Triclinic Sn2Ge7CSi2 from first principles

Sn2Ge7CSi2 was derived from SnGe4Si (Cm; itself made from Ge by substitution) by replacing 12.5% of the Ge by C in an ordered pattern.

We optimised the atoms and lattice with plane-wave r2SCAN. For comparison we relaxed it with PBEsol and the machine-learned potential SevenNet-0.

Computing times, on virtual CPUs of a shared AMD EPYC server
Method | k-points | One run
r2SCAN | 8×7×8 | 5.6 min on 8 CPUs
PBEsol | 8×7×8 | 4.8 min on 4 CPUs
HSE06 | 8×7×8 | 3.3 min on 16 CPUs
SevenNet-0 | n/a | under 1 s on 1 CPU
One run is the wall time to compute the 12-atom cell from scratch, at fixed geometry with those k-points, plus any analysis of its bands, orbitals and charges, which differs between methods.

The formation energy's elemental references include diamond-cubic C. The density of states is a broadened average over interpolated bands, and can be 20% or more from the value at the Fermi level itself. The k-mesh alone changes the proportions of a cell here by 39.5%, so axial ratios and single lattice constants are uncertain by about that much.

data_Sn2Ge7CSi2
_symmetry_space_group_name_H-M 'P1'
_symmetry_Int_Tables_number 1
_cell_length_a 6.838
_cell_length_b 6.839
_cell_length_c 6.848
_cell_angle_alpha 70.62
_cell_angle_beta 60.24
_cell_angle_gamma 80.7
loop_
_atom_site_label
_atom_site_fract_x
_atom_site_fract_y
_atom_site_fract_z
Si1 0.0641 0.0068 0.9781
Si2 0.0166 0.4974 0.4857
C1 0.3164 0.1181 0.9613
Ge1 0.3287 0.6229 0.4624
Ge2 0.3177 0.4433 0.8527
Ge3 0.3102 0.0118 0.2934
Ge4 0.6122 0.0219 0.7181
Ge5 0.6785 0.5226 0.1752
Ge6 0.9938 0.1278 0.6317
Ge7 0.0267 0.6298 0.1158
Sn1 0.6743 0.1255 0.2831
Sn2 0.6607 0.6221 0.7925

Property | r2SCAN | PBEsol | SevenNet-0
Formation energy (eV/atom) | 0.213 | 0.200 | 0.206
Volume per atom (Å³) | 21.86 | 21.72 | 22.43
Bulk modulus (GPa) | n/a | n/a | 53
Density of states within 0.4 eV of E_F (states/eV per atom) | 0.06 | 0.11 | n/a

It has no band gap in r2SCAN.

At 0 K, SevenNet-0 finds no imaginary vibration at the zone centre. In r2SCAN it is unstable against its elements.